Relaxed structures: AlSb

Biaxial strain was applied to AlSb in the (110) plane. Positive strain is tensile. The atoms and the rest of the lattice relaxed, so that the only stress is the imposed one.

AlSb (F-43m), +0.8% biaxial strain in the (110) plane, relaxed in r2SCAN (VASP):
{"group": "Imm2", "cell": {"a": 4.352, "b": 4.407, "c": 6.233}, "sites": [["Al", "2a", 0, 0, 0.0009], ["Sb", "2b", 0, 0.5, 0.2491]]}

AlSb (F-43m), +0.8% biaxial strain in the (110) plane, relaxed in PBEsol (VASP):
{"group": "Imm2", "cell": {"a": 4.339, "b": 4.397, "c": 6.218}, "sites": [["Al", "2a", 0, 0, 0.999], ["Sb", "2b", 0, 0.5, 0.751]]}

AlSb (F-43m), +0.8% biaxial strain in the (110) plane, relaxed in LDA (Quantum ESPRESSO):
{"group": "Imm2", "cell": {"a": 4.295, "b": 4.352, "c": 6.154}, "sites": [["Al", "2a", 0, 0, 0.999], ["Sb", "2b", 0, 0.5, 0.751]]}

AlSb (F-43m), +0.8% biaxial strain in the (110) plane, relaxed in WC (SIESTA):
{"group": "Imm2", "cell": {"a": 4.349, "b": 4.406, "c": 6.231}, "sites": [["Al", "2a", 0, 0, 0.001], ["Sb", "2b", 0, 0.5, 0.249]]}

AlSb (F-43m), +1.6% biaxial strain in the (110) plane, relaxed in r2SCAN (VASP):
{"group": "Imm2", "cell": {"a": 4.333, "b": 4.442, "c": 6.283}, "sites": [["Al", "2a", 0, 0, 0.9983], ["Sb", "2b", 0, 0.5, 0.7517]]}

AlSb (F-43m), +1.6% biaxial strain in the (110) plane, relaxed in PBEsol (VASP):
{"group": "Imm2", "cell": {"a": 4.319, "b": 4.431, "c": 6.267}, "sites": [["Al", "2a", 0, 0, 0.9981], ["Sb", "2b", 0, 0.5, 0.7519]]}

AlSb (F-43m), +1.6% biaxial strain in the (110) plane, relaxed in LDA (Quantum ESPRESSO):
{"group": "Imm2", "cell": {"a": 4.275, "b": 4.386, "c": 6.203}, "sites": [["Al", "2a", 0, 0, 0.0019], ["Sb", "2b", 0, 0.5, 0.2481]]}

AlSb (F-43m), +1.6% biaxial strain in the (110) plane, relaxed in WC (SIESTA):
{"group": "Imm2", "cell": {"a": 4.329, "b": 4.441, "c": 6.281}, "sites": [["Al", "2a", 0, 0, 0.9982], ["Sb", "2b", 0, 0.5, 0.7518]]}

AlSb (F-43m), +2.4% biaxial strain in the (110) plane, relaxed in r2SCAN (VASP):
{"group": "Imm2", "cell": {"a": 4.316, "b": 4.477, "c": 6.332}, "sites": [["Al", "2a", 0, 0, 0.9976], ["Sb", "2b", 0, 0.5, 0.7524]]}

AlSb (F-43m), +2.4% biaxial strain in the (110) plane, relaxed in PBEsol (VASP):
{"group": "Imm2", "cell": {"a": 4.3, "b": 4.466, "c": 6.316}, "sites": [["Al", "2a", 0, 0, 0.9974], ["Sb", "2b", 0, 0.5, 0.7526]]}

AlSb (F-43m), +2.4% biaxial strain in the (110) plane, relaxed in LDA (Quantum ESPRESSO):
{"group": "Imm2", "cell": {"a": 4.257, "b": 4.421, "c": 6.252}, "sites": [["Al", "2a", 0, 0, 0.9974], ["Sb", "2b", 0, 0.5, 0.7526]]}

AlSb (F-43m), +2.4% biaxial strain in the (110) plane, relaxed in WC (SIESTA):
{"group": "Imm2", "cell": {"a": 4.31, "b": 4.476, "c": 6.33}, "sites": [["Al", "2a", 0, 0, 0.9974], ["Sb", "2b", 0, 0.5, 0.7526]]}

AlSb (F-43m), +2.4% biaxial strain in the (110) plane, other dimensions held, relaxed in r2SCAN (VASP):
{"group": "Imm2", "cell": {"a": 4.372, "b": 4.477, "c": 6.332}, "sites": [["Al", "2a", 0, 0, 0.9985], ["Sb", "2b", 0, 0.5, 0.7515]]}

AlSb (F-43m), +2.4% biaxial strain in the (110) plane, other dimensions held, relaxed in PBEsol (VASP):
{"group": "Imm2", "cell": {"a": 4.362, "b": 4.466, "c": 6.316}, "sites": [["Al", "2a", 0, 0, 0.9984], ["Sb", "2b", 0, 0.5, 0.7516]]}

AlSb (F-43m), +2.4% biaxial strain in the (110) plane, other dimensions held, relaxed in LDA (Quantum ESPRESSO):
{"group": "Imm2", "cell": {"a": 4.317, "b": 4.421, "c": 6.252}, "sites": [["Al", "2a", 0, 0, 0.9984], ["Sb", "2b", 0, 0.5, 0.7516]]}

AlSb (F-43m), +2.4% biaxial strain in the (110) plane, other dimensions held, relaxed in WC (SIESTA):
{"group": "Imm2", "cell": {"a": 4.371, "b": 4.476, "c": 6.33}, "sites": [["Al", "2a", 0, 0, 0.9984], ["Sb", "2b", 0, 0.5, 0.7516]]}
